Relaxed structures: GeSi5

Films of GeSi5 with (001) faces were cut to different thicknesses. Hydrogen caps every broken bond. The in-plane lattice was held at the bulk's, and all atoms relaxed.

GeSi5 (P2/c), relaxed in PBEsol (GPAW):
{"group": "P2/c", "cell": {"a": 5.478, "b": 5.478, "c": 8.66, "beta": 108.44}, "sites": [["Ge", "2f", 0.5, 0.1231, 0.75], ["Si", "2e", 0, 0.3733, 0.25], ["Si", "4g", 0.1623, 0.1288, 0.0812], ["Si", "4g", 0.3306, 0.3787, 0.9174]]}

GeSi5 (P2/c), relaxed in LDA (our DFT code):
{"group": "P2/c", "cell": {"a": 5.433, "b": 5.433, "c": 8.589, "beta": 108.44}, "sites": [["Ge", "2f", 0.5, 0.1234, 0.75], ["Si", "2e", 0, 0.3736, 0.25], ["Si", "4g", 0.163, 0.1282, 0.0815], ["Si", "4g", 0.331, 0.3781, 0.9173]]}

The (001) surface of GeSi5 (P2/c), 4.1 Å film, hydrogen-capped, relaxed in PBEsol (GPAW):
14
Lattice="5.478 0 0 0 5.4779 0 0 0 17.4449" pbc="T T F"
H 1.914 2.6 6.043
H 4.609 5.297 6.04
H 3.374 1.15 7.273
H 0.598 3.852 7.27
Si 2.342 2.247 7.438
Si 5.044 4.949 7.435
Ge 0.685 1.133 8.722
Si 3.424 3.871 8.722
Si 4.506 2.247 10.007
Si 1.804 4.949 10.01
H 3.474 1.15 10.171
H 0.772 3.852 10.175
H 4.935 2.6 11.402
H 2.239 5.297 11.405

The (001) surface of GeSi5 (P2/c), 4.1 Å film, hydrogen-capped, relaxed in LDA (our DFT code):
14
Lattice="5.4332 0 0 0 5.433 0 0 0 17.4449" pbc="T T F"
H 1.892 2.573 6.062
H 4.577 5.262 6.059
H 3.35 1.131 7.298
H 0.605 3.82 7.292
Si 5.008 4.914 7.448
Si 2.321 2.226 7.452
Ge 0.679 1.127 8.722
Si 3.396 3.843 8.722
Si 4.471 2.226 9.993
Si 1.784 4.914 9.997
H 3.442 1.131 10.147
H 0.754 3.82 10.153
H 4.9 2.573 11.383
H 2.215 5.262 11.386

The (001) surface of GeSi5 (P2/c), 4.1 Å film, hydrogen-capped, relaxed in r2SCAN (our DFT code):
14
Lattice="5.477 0 0 0 5.477 0 0 0 17.4449" pbc="T T F"
H 1.881 2.607 6.064
H 4.584 5.314 6.061
H 3.333 1.165 7.227
H 0.559 3.869 7.221
Si 2.318 2.231 7.431
Si 5.024 4.938 7.428
Ge 0.685 1.099 8.722
Si 3.423 3.837 8.722
Si 4.529 2.231 10.014
Si 1.822 4.938 10.017
H 3.514 1.165 10.218
H 0.811 3.869 10.224
H 4.966 2.607 11.381
H 2.263 5.314 11.384

The (001) surface of GeSi5 (P2/c), 12.3 Å film, hydrogen-capped, relaxed in PBEsol (GPAW):
26
Lattice="5.478 0 0 0 5.4779 0 0 0 25.6456" pbc="T T F"
H 1.938 2.448 6.046
H 4.582 5.127 6.027
H 0.583 3.671 7.235
H 3.382 0.982 7.278
Si 2.317 2.046 7.444
Si 4.999 4.734 7.416
Ge 0.641 0.916 8.704
Si 3.395 3.667 8.738
Si 4.752 2.301 10.099
Si 2.033 5.013 10.099
Si 3.409 0.902 11.439
Si 0.708 3.602 11.446
Si 2.055 2.243 12.823
Ge 4.794 4.993 12.823
Si 0.701 0.902 14.207
Si 3.402 3.602 14.199
Si 4.836 2.301 15.546
Si 2.077 5.013 15.547
Ge 3.469 0.916 16.941
Si 0.715 3.667 16.908
Si 1.792 2.046 18.202
Si 4.589 4.734 18.229
H 0.728 0.982 18.368
H 3.527 3.671 18.411
H 2.171 2.448 19.6
H 5.006 5.127 19.618

The (001) surface of GeSi5 (P2/c), 12.3 Å film, hydrogen-capped, relaxed in LDA (our DFT code):
26
Lattice="5.4332 0 0 0 5.433 0 0 0 25.6456" pbc="T T F"
H 1.91 2.422 6.098
H 4.554 5.098 6.082
H 3.355 0.962 7.329
H 0.592 3.641 7.29
Si 2.294 2.024 7.49
Si 4.964 4.701 7.466
Ge 0.636 0.91 8.743
Si 3.366 3.637 8.769
Si 4.714 2.282 10.12
Si 2.015 4.975 10.121
Si 3.384 0.893 11.453
Si 0.699 3.577 11.459
Si 2.038 2.226 12.823
Ge 4.755 4.953 12.823
Si 0.692 0.893 14.193
Si 3.377 3.577 14.187
Si 4.795 2.282 15.526
Si 2.061 4.975 15.525
Ge 3.439 0.91 16.903
Si 0.71 3.637 16.877
Si 1.782 2.024 18.156
Si 4.545 4.701 18.179
H 0.721 0.962 18.316
H 3.484 3.641 18.356
H 2.166 2.422 19.547
H 4.955 5.098 19.563

The (001) surface of GeSi5 (P2/c), 12.3 Å film, hydrogen-capped, relaxed in r2SCAN (our DFT code):
26
Lattice="5.477 0 0 0 5.477 0 0 0 25.6456" pbc="T T F"
H 1.904 2.461 6.065
H 4.561 5.148 6.051
H 3.344 1.009 7.229
H 0.546 3.697 7.191
Si 2.3 2.046 7.435
Si 4.988 4.74 7.413
Ge 0.65 0.899 8.705
Si 3.4 3.649 8.736
Si 4.759 2.281 10.097
Si 2.039 4.997 10.098
Si 3.409 0.89 11.442
Si 0.703 3.596 11.447
Si 2.054 2.237 12.823
Ge 4.793 4.984 12.823
Si 0.7 0.89 14.204
Si 3.406 3.596 14.198
Si 4.827 2.281 15.548
Si 2.07 4.997 15.547
Ge 3.459 0.899 16.941
Si 0.709 3.649 16.91
Si 1.809 2.046 18.21
Si 4.598 4.74 18.233
H 0.764 1.009 18.417
H 3.563 3.697 18.454
H 2.205 2.461 19.58
H 5.025 5.148 19.595

The (001) surface of GeSi5 (P2/c), 16.4 Å film, hydrogen-capped, relaxed in PBEsol (GPAW) (doubtful: the cell's symmetry or starting geometry may have kept it from a lower structure):
32
Lattice="5.478 0 0 0 5.4779 0 0 0 29.746" pbc="T T F"
H 5.443 3.799 6.43
H 3.792 5.457 6.439
H 3.047 1.407 6.455
H 1.39 3.056 6.479
Si 2.141 2.141 7.384
Si 4.704 4.709 7.351
Ge 0.681 0.674 8.612
Si 3.435 3.431 8.824
Si 4.818 2.037 10.095
Si 2.037 4.808 10.099
Si 3.408 0.707 11.433
Si 0.706 3.403 11.447
Si 2.069 2.057 12.822
Ge 4.78 4.789 12.819
Si 0.707 0.699 14.19
Si 3.402 3.408 14.212
Si 4.816 2.07 15.534
Si 2.033 4.779 15.556
Ge 3.439 0.689 16.927
Si 0.671 3.421 16.924
Si 2.035 2.075 18.299
Si 4.81 4.771 18.313
Si 0.703 0.67 19.647
Si 3.4 3.44 19.651
Si 4.783 2.047 20.922
Ge 2.059 4.804 21.134
Si 3.514 0.769 22.395
Si 0.599 3.337 22.362
H 4.426 0.021 23.307
H 2.775 1.679 23.316
H 1.35 2.422 23.267
H 5.171 4.071 23.291

The (001) surface of GeSi5 (P2/c), 16.4 Å film, hydrogen-capped, relaxed in LDA (our DFT code) (doubtful: the cell's symmetry or starting geometry may have kept it from a lower structure):
32
Lattice="5.4332 0 0 0 5.433 0 0 0 29.746" pbc="T T F"
H 3.023 1.397 6.522
H 1.371 3.043 6.549
H 5.397 3.766 6.501
H 3.749 5.422 6.517
Si 2.117 2.126 7.446
Si 4.664 4.677 7.417
Ge 0.675 0.672 8.662
Si 3.404 3.404 8.875
Si 4.78 2.019 10.132
Si 2.017 4.774 10.136
Si 3.382 0.699 11.464
Si 0.696 3.379 11.476
Si 2.051 2.043 12.838
Ge 4.74 4.748 12.836
Si 0.699 0.69 14.192
Si 3.376 3.384 14.217
Si 4.775 2.049 15.529
Si 2.019 4.743 15.554
Ge 3.411 0.685 16.91
Si 0.666 3.39 16.908
Si 2.022 2.054 18.27
Si 4.769 4.734 18.282
Si 0.701 0.659 19.609
Si 3.371 3.414 19.614
Si 4.747 2.029 20.871
Ge 2.042 4.761 21.084
Si 3.487 0.756 22.328
Si 0.6 3.307 22.3
H 4.402 0.011 23.229
H 2.754 1.667 23.245
H 1.347 2.39 23.197
H 5.128 4.036 23.224
